Tetragonal CaLuZn from first principles

CaLuZn was built from CaLaZn (I4mm) by replacing La by Lu.

Method
Our DFT code relaxed the cell in r2SCAN, with our DFT code's soft PAW datasets, plane waves to 500 eV, Gaussian smearing of 0.1 eV. A copy was also relaxed with the hybrid HSE06 (our DFT code).

Computing times, on virtual CPUs of a shared AMD EPYC server
Method | k-points | One run
r2SCAN (our DFT code) | 10×10×10 | 42 s on 1 CPU
r2SCAN+SOC (our DFT code) | 10×10×10 | 82 s on 1 CPU
rMS-RPBEl (VASP) | 10×10×10 | not given
HSE06 (our DFT code) | 8×8×8 | 37 s on 4 CPUs
One run is the wall time to compute the 3-atom cell from scratch, at fixed geometry with those k-points, plus any analysis of its bands, orbitals and charges, which differs between methods.

The plasma energy is the unscreened one, from the bands' slopes on the Fermi surface, which was sampled on a fine grid of its own, and not on the k-mesh. It is not the plasmon's energy, which is shifted by transitions between bands. Among metals that have been measured, Drude fits to optical data mostly come within 10% of such values for simple and noble metals. They are up to about 40% lower for transition metals and their compounds, and lower still for strongly correlated ones. The mean over directions is a root mean square. The resistivity is only the part that phonons cause in a perfect, ordered crystal, by the Boltzmann equation with harmonic phonons and no thermal expansion. In tests, half of 74 compounds measured 1.1 to 2 times r2SCAN's value, or 1.2 to 2.1 times PBEsol's, in part from their defects. A quarter measured more, carbides often several times as much, and a few about a third less than was computed. The mean over directions is the inverse of the mean conductivity, and is near a polycrystal's value. HSE06 tends to make a metal's bands too wide and its moments too large, so a GGA is often nearer to measurement.

Structure
The crystal is tetragonal (I4mm). Its primitive cell in JSON:
{"lattice_angstrom": [[-3.5327, 0.0, 0.0], [0.0, 3.5327, 0.0], [1.7664, -1.7664, -6.4199]], "species": ["Ca", "Zn", "Lu"], "fractional": [[0.0073, 0.0073, 0.0145], [0.3531, 0.3531, 0.7062], [0.7322, 0.7322, 0.4645]]}

Properties
Property | r2SCAN | HSE06
Formation energy (eV/atom) | −0.162 | −0.136
Volume per atom (Å³) | 26.71 | 27.72
Resistivity from phonons at 300 K (mean over directions), in μΩ cm | 33.8 | n/a
Drude plasma energy (mean over directions), in eV | 3.48 | n/a

It has no band gap in r2SCAN. It has none in HSE06 either. PBEsol in our DFT code disagrees on the resistivity from phonons at 300 K (mean over directions), giving 46.9 μΩ cm.

Stability
At 0 K, r2SCAN finds no imaginary vibration in a supercell of 192 atoms.